Crystal record: TaMn2B6 (P6/mmm)

TaMn2B6 was derived from TaMo2B6 (P6/mmm; itself made from MoB2 by substitution) by replacing Mo by Mn.

Structure relaxed by PBEsol in the program VASP. Relaxed separately: the machine-learned potential MACE-MPA-0.

Computing times, on virtual CPUs of a shared server
Method | k-points | One run
PBEsol (VASP) | 12×12×3 | 3.2 min on 1 CPU
revTPSS (VASP) | 12×12×3 | 37 min on 2 CPUs
MACE-MPA-0 | n/a | under 1 s on 1 CPU
One run is the wall time to compute the 9-atom cell from scratch, at fixed geometry with those k-points, plus any analysis of its bands, orbitals and charges, which differs between methods.

The density of states is a broadened average over interpolated bands, and can be 20% or more from the value at the Fermi level itself. The formation energy's elemental references include antiferromagnetic fcc Mn. Bulk TaMn2B6 was computed with parallel spins. At its relaxed geometry under PBEsol, the lower of two antiparallel starts ends within 15 meV per magnetic atom, so the true order is left open.

The crystal is hexagonal (P6/mmm). Its primitive cell in extended XYZ format, in Å:
9
Lattice="3.0155 0 0 -1.5078 2.6115 0 0 0 9.0379" pbc="T T T"
B 1.508 0.871 0
B 0 1.741 0
B 1.508 0.871 6.188
B 0 1.741 6.188
B 1.508 0.871 2.85
B 0 1.741 2.85
Mn 0 0 1.398
Mn 0 0 7.639
Ta 0 0 4.519

Formation energy (eV/atom): PBEsol gives −0.466, MACE-MPA-0 gives −0.454
Spin moment per atom (μB): PBEsol gives 0.36
Volume per atom (Å³): PBEsol gives 7.91, MACE-MPA-0 gives 8.06
Bulk modulus (GPa): MACE-MPA-0 gives 240
Density of states at E_F (states/eV per atom): PBEsol gives 0.29

It has no band gap in PBEsol, and the states at the Fermi level are mainly Mn d.

At 0 K, MACE-MPA-0 finds it unstable, with imaginary vibration in a supercell of 36 atoms (down to 62i cm⁻¹).